Relaxed structures: VAu4

In VAu4, every Au atom was replaced by Cu or Ag. Each began in the structure of VAu4, and the atoms and the lattice relaxed within its symmetry.

VCu4 (C2/m), spin-polarized, not the ground state, relaxed in r2SCAN:
{"group": "C2/m", "cell": {"a": 8.068, "b": 3.688, "c": 5.7, "beta": 134.5}, "sites": [["Cu", "4i", 0.0973, 0.5, 0.7955], ["Cu", "4i", 0.1998, 0, 0.6028], ["V", "2a", 0, 0, 0]]}

VCu4 (C2/m), spin-polarized, not the ground state, relaxed in HSE06:
{"group": "C2/m", "cell": {"a": 8.217, "b": 3.717, "c": 5.799, "beta": 133.82}, "sites": [["Cu", "4i", 0.0962, 0.5, 0.7922], ["Cu", "4i", 0.1999, 0, 0.604], ["V", "2a", 0, 0, 0]]}

VCu4 (C2/m), spin-polarized, not the ground state, relaxed in HISS:
{"group": "C2/m", "cell": {"a": 8.285, "b": 3.698, "c": 5.855, "beta": 133.84}, "sites": [["Cu", "4i", 0.0945, 0.5, 0.7894], ["Cu", "4i", 0.1984, 0, 0.6039], ["V", "2a", 0, 0, 0]]}

VAg4 (C2/m), spin-polarized, relaxed in HSE06:
{"group": "C2/m", "cell": {"a": 9.232, "b": 4.043, "c": 6.494, "beta": 133.51}, "sites": [["Ag", "4i", 0.1019, 0.5, 0.8036], ["Ag", "4i", 0.2003, 0, 0.5989], ["V", "2a", 0, 0, 0]]}

VAg4 (C2/m), spin-polarized, relaxed in HISS:
{"group": "C2/m", "cell": {"a": 9.331, "b": 4.071, "c": 6.579, "beta": 134.37}, "sites": [["Ag", "4i", 0.099, 0.5, 0.799], ["Ag", "4i", 0.2018, 0, 0.6024], ["V", "2a", 0, 0, 0]]}
